Tetragonal RuWN from first principles

RuWN was modelled from ZrWN (P4/nmm; itself made from NbCrN by substitution) by replacing Zr by Ru.

r2SCAN: meta-GGA DFT (VASP), gave the structure
PBEsol: plane-wave DFT (VASP), relaxed for itself
PET-MAD-S 1.6: machine-learned potential, relaxed for itself

Computing times, on virtual CPUs of a shared server
Method | k-points | One run
r2SCAN (VASP) | 11×11×4 | not given
r2SCAN (GPAW) | 11×11×4 | 99 s on 6 CPUs
PBEsol (VASP) | 11×11×4 | not given
LAK (VASP) | 11×11×4 | not given
PET-MAD-S 1.6 | n/a | 1.3 s on 1 CPU
One run is the wall time to compute the 6-atom cell from scratch, at fixed geometry with those k-points, plus any analysis of its bands, orbitals and charges, which differs between methods.

The density of states is a broadened average over interpolated bands, and can be 20% or more from the value at the Fermi level itself.

The crystal is tetragonal (P4/nmm). Its primitive cell in extended XYZ format, in Å:
6
Lattice="2.8233 0 0 0 2.8233 0 0 0 8.7021" pbc="T T T"
N 0 1.412 0.755
N 1.412 0 7.947
Ru 0 1.412 3.456
Ru 1.412 0 5.246
W 1.412 0 1.474
W 0 1.412 7.228

At 0 K, PET-MAD-S 1.6 finds no imaginary vibration in a supercell of 24 atoms.

Formation energy (eV/atom): r2SCAN gives −0.072, PBEsol gives −0.147, PET-MAD-S 1.6 gives −0.080
Volume per atom (Å³): r2SCAN gives 11.56, PBEsol gives 11.37, PET-MAD-S 1.6 gives 11.48
Bulk modulus (GPa): PBEsol gives 360, PET-MAD-S 1.6 gives 337
Density of states at E_F (states/eV per atom): r2SCAN gives 0.68, PBEsol gives 0.69
Highest phonon at Γ (cm⁻¹): PBEsol gives 639, PET-MAD-S 1.6 gives 684

It has no band gap in r2SCAN, and the states at the Fermi level are mainly Ru d and W d.